Crystal record: Zr6CuP2 (P-62m)

The starting structure is a calculated one from the Alexandria database (agm002232325).

Method
Structure relaxed by r2SCAN in our DFT code. Relaxed separately: PBEsol (our DFT code).

Computing times, on virtual CPUs of a shared AMD EPYC server
Method | k-points | One run
r2SCAN (our DFT code) | 5×5×9 | 48 s on 1 CPU
PBEsol (our DFT code) | 5×5×9 | 28 s on 1 CPU
MS2 (GPAW) | 5×5×9 | not given
rMS-RPBEl (VASP) | 5×5×9 | not given
HSE06 (our DFT code) | 5×5×9 | 60 s on 6 CPUs
One run is the wall time to compute the 9-atom cell from scratch, at fixed geometry with those k-points, plus any analysis of its bands, orbitals and charges, which differs between methods.

The formation energy's elemental references include orthorhombic P. The resistivity is only the part that phonons cause in a perfect, ordered crystal, by the Boltzmann equation with harmonic phonons and no thermal expansion. In tests, half of 74 compounds measured 1.1 to 2 times r2SCAN's value, or 1.2 to 2.1 times PBEsol's, in part from their defects. A quarter measured more, carbides often several times as much, and a few about a third less than was computed. With a mean free path under about 3 nm a real metal's resistivity begins to saturate. That is left out, and may be why PBEsol puts titanium's and vanadium's about 25% high. Vanadium's is 60% high in r2SCAN, which makes its coupling too strong. The mean over directions is the inverse of the mean conductivity, and is near a polycrystal's value.

Structure
data_Zr6CuP2
_symmetry_space_group_name_H-M 'P-62m'
_symmetry_Int_Tables_number 189
_cell_length_a 7.314
_cell_length_b 7.314
_cell_length_c 3.676
_cell_angle_alpha 90
_cell_angle_beta 90
_cell_angle_gamma 120
loop_
_atom_site_label
_atom_site_fract_x
_atom_site_fract_y
_atom_site_fract_z
P1 0.3333 0.6667 0.5
Cu1 0 0 0
Zr1 0 0.4155 0
Zr2 0 0.7445 0.5

Properties
Property | r2SCAN | PBEsol
Formation energy (eV/atom) | −0.806 | −0.796
Volume per atom (Å³) | 18.92 | 18.30
Resistivity from phonons at 300 K (mean over directions), in μΩ cm | 74.7 | 67.8
Bulk modulus (GPa) | n/a | 137

It has no band gap in r2SCAN, and the states at the Fermi level are mainly Zr d. It has none in HSE06 either.

Stability
At 0 K, r2SCAN finds no imaginary vibration in a supercell of 144 atoms.